Relaxed structures: NbP

Biaxial strain was applied to NbP in the (110) plane. Positive strain is tensile. The atoms and the rest of the lattice relaxed, so that the only stress is the imposed one.

NbP (I41md), -1.5% biaxial strain in the (110) plane, relaxed in PBEsol (GPAW):
{"group": "Fdd2", "cell": {"a": 4.621, "b": 4.724, "c": 11.132}, "sites": [["Nb", "8a", 0, 0, 0.7496], ["P", "8a", 0, 0, 0.1678]]}

NbP (I41md), -0.75% biaxial strain in the (110) plane, relaxed in PBEsol (GPAW):
{"group": "Fdd2", "cell": {"a": 4.656, "b": 4.708, "c": 11.217}, "sites": [["Nb", "8a", 0, 0, 0.7497], ["P", "8a", 0, 0, 0.1676]]}

NbP (I41md), +0.75% biaxial strain in the (110) plane, relaxed in PBEsol (GPAW):
{"group": "Fdd2", "cell": {"a": 4.677, "b": 4.726, "c": 11.386}, "sites": [["Nb", "8a", 0, 0, 0.5], ["P", "8a", 0, 0, 0.0827]]}

NbP (I41md), +1.5% biaxial strain in the (110) plane, relaxed in PBEsol (GPAW):
{"group": "Fdd2", "cell": {"a": 4.663, "b": 4.762, "c": 11.471}, "sites": [["Nb", "8a", 0, 0, 0.4998], ["P", "8a", 0, 0, 0.0828]]}

NbP (I41md), +1.5% biaxial strain in the (110) plane, other dimensions held, relaxed in PBEsol (GPAW):
{"group": "Fdd2", "cell": {"a": 4.691, "b": 4.762, "c": 11.471}, "sites": [["Nb", "8a", 0, 0, 0.4999], ["P", "8a", 0, 0, 0.0828]]}
